Computed properties of Ag2ZnGeS4 (I-42m)

This crystal was derived from Ag2ZnSnS4 (I-42m) by replacing Sn by Ge.

Method
VASP relaxed the cell in r2SCAN, with PBE PAW potentials (S, Zn, Ge_d, Ag), a 500 eV cutoff, Gaussian smearing of 0.1 eV. That geometry also served for the hybrid HSE06@PBE (GPAW). A copy was also relaxed with PBE (VASP) and the machine-learned potential SevenNet-0.

Computing times, on virtual CPUs of a shared server
Method | k-points | One run
r2SCAN (VASP) | 7×7×7 | not given
r2SCAN (GPAW) | 7×7×7 | 5.3 min on 8 CPUs
PBE (VASP) | 7×7×7 | not given
HSE06@PBE (GPAW) | 4×4×4 | 6.4 min on 4 CPUs
SevenNet-0 | n/a | under 1 s on 1 CPU
One run is the wall time to compute the 8-atom cell from scratch, at fixed geometry with those k-points, plus any analysis of its bands, orbitals and charges, which differs between methods.

The formation energy's elemental references include the S8 molecule.

Structure
data_Ag2ZnGeS4
_symmetry_space_group_name_H-M 'I-42m'
_symmetry_Int_Tables_number 121
_cell_length_a 5.322
_cell_length_b 5.322
_cell_length_c 12.096
_cell_angle_alpha 90
_cell_angle_beta 90
_cell_angle_gamma 90
loop_
_atom_site_label
_atom_site_fract_x
_atom_site_fract_y
_atom_site_fract_z
S1 0.2404 0.2404 0.3909
Zn1 0 0 0
Ag1 0 0.5 0.25
Ge1 0 0 0.5

Zn has 4 S at 2.36 Å; Ag has 4 S at 2.54 Å; Ge has 4 S at 2.24 Å.

Stability
At 0 K, SevenNet-0 finds no imaginary vibration in a supercell of 64 atoms.

Properties
Property | r2SCAN | HSE06@PBE | PBE | SevenNet-0
Band gap (eV) | 1.00 | 1.66 | 0.49 | n/a
Formation energy (eV/atom) | −0.462 | n/a | −0.356 | −0.369
Volume per atom (Å³) | 21.41 | n/a | 22.05 | 22.13
Bulk modulus (GPa) | n/a | n/a | n/a | 53
Harmonic-mean electron mass (m_e) | 0.176 | n/a | 0.118 | n/a
Harmonic-mean hole mass (m_e) | 0.40 | n/a | 0.27 | n/a

In r2SCAN the gap is direct; the valence edge is mainly S p and Ag d.